Orthorhombic Rb2VF7 from first principles

The starting structure is that of Rb2TaF7 (Pmmn), with Ta replaced by V.

Method
VASP relaxed the atoms and the lattice in PBE+U, with PBE PAW potentials (F, V_pv, Rb_sv), a 520 eV cutoff, Gaussian smearing of 0.05 eV, U = 3.25 eV on V d and 4×4×2 k-points along the computed cell's own vectors. r2SCAN was run once at that geometry, with no U, from the same starting spins. The spins are collinear and spin–orbit coupling is left out, so no moment has an orbital part. An atom's moment is the part within a sphere round it, so the atoms' moments needn't add up to the cell's.

Computing times, on virtual CPUs of a shared Intel Xeon server
Method | k-points | Work | Runs | Total CPU time
PBE+U (VASP) | 4×4×2 | 1 cell of 20 atoms, relaxed | 3 | 2.5 h
r2SCAN (VASP) | 4×4×2 | 1 cell of 20 atoms, fixed geometry | 1 | 2 h
A total includes any relaxation, mostly from another method's geometry, and further runs for band edges, spin states, other properties or references, whose cells and meshes can differ.

The PBE+U formation energy is against the pure elements, each relaxed by the same method but with no U on V. It includes the fitted corrections of Wang et al. (2021) that the Materials Project uses: −0.462 eV for each F and −1.700 eV for each V. In a test on known compounds, such values lay typically 0.05 eV per atom from measured enthalpies, and over 0.18 in one case of ten. It doesn't show whether the crystal is stable against other compounds.

Results
Property | Method and value
Net spin moment of the 20-atom cell | PBE+U gives 0.00 μB, r2SCAN gives 0.00 μB
Formation energy | PBE+U gives −2.972 eV/atom
Volume | PBE+U gives 18.38 Å³ per atom

In PBE+U the state given has no atom with a moment of 0.1 μB or more, and a gap at the computed k-points. Its spins started with sizes of 3 μB on V. The crystal was first relaxed from a start with parallel spins, and one other pattern of signs was then tried at that geometry. That ended with much the same moments as the first. An order that wasn't tried may lie lower. The relaxation kept the symmetry of the atoms and their starting spins. Any distortions of under 0.02 Å were then averaged out.

Structure
The crystal is orthorhombic, Pmmn (No. 59, origin choice 1), with a = 5.856 Å, b = 5.983 Å, c = 10.493 Å. These and the sites are of the conventional cell, and the computed one has 20 atoms.

Element | Site | Position | Spin moment in PBE+U (μB) | Spin moment in r2SCAN (μB)
F | 8g | 0.2676, 0.2051, 0.2043 | 0.00 | 0.00
F | 2b | 1/2, 0, 0.0554 | 0.00 | 0.00
F | 4e | 0, 0.3085, 0.6132 | 0.00 | 0.00
V | 2b | 1/2, 0, 0.2436 | 0.00 | 0.00
Rb | 2b | 0, 1/2, 0.3618 | 0.00 | 0.00
Rb | 2a | 0, 0, 0.9927 | 0.00 | 0.00